Relaxed structures: MgY

In MgY, one Y atom in 16 was replaced by Ag, La or Er. All runs used one cell of 32 atoms, in which the atoms and the lattice relaxed.

Ag substituting for Y in MgY (Pm-3m), 1 in 16, relaxed in r2SCAN (VASP):
{"group": "Fm-3m", "cell": {"a": 15.149}, "sites": [["Ag", "4a", 0, 0, 0], ["Mg", "32f", 0.1188, 0.1188, 0.1188], ["Mg", "32f", 0.1239, 0.1239, 0.3761], ["Y", "4b", 0, 0, 0.5], ["Y", "8c", 0.25, 0.25, 0.25], ["Y", "24d", 0, 0.25, 0.25], ["Y", "24e", 0, 0, 0.2516]]}

Ag substituting for Y in MgY (Pm-3m), 1 in 16, relaxed in PBE (VASP):
{"group": "Fm-3m", "cell": {"a": 15.121}, "sites": [["Ag", "4a", 0, 0, 0], ["Mg", "32f", 0.1192, 0.1192, 0.1192], ["Mg", "32f", 0.1243, 0.1243, 0.3757], ["Y", "4b", 0, 0, 0.5], ["Y", "8c", 0.25, 0.25, 0.25], ["Y", "24d", 0, 0.25, 0.25], ["Y", "24e", 0, 0, 0.2518]]}

La substituting for Y in MgY (Pm-3m), 1 in 16, relaxed in r2SCAN (VASP):
{"group": "Fm-3m", "cell": {"a": 15.279}, "sites": [["La", "4a", 0, 0, 0], ["Mg", "32f", 0.1253, 0.1253, 0.3747], ["Mg", "32f", 0.1267, 0.1267, 0.1267], ["Y", "4b", 0, 0, 0.5], ["Y", "8c", 0.25, 0.25, 0.25], ["Y", "24d", 0, 0.25, 0.25], ["Y", "24e", 0, 0, 0.2518]]}

La substituting for Y in MgY (Pm-3m), 1 in 16, relaxed in PBE (VASP):
{"group": "Fm-3m", "cell": {"a": 15.238}, "sites": [["La", "4a", 0, 0, 0], ["Mg", "32f", 0.1252, 0.1252, 0.3748], ["Mg", "32f", 0.1266, 0.1266, 0.1266], ["Y", "4b", 0, 0, 0.5], ["Y", "8c", 0.25, 0.25, 0.25], ["Y", "24d", 0, 0.25, 0.25], ["Y", "24e", 0, 0, 0.2516]]}
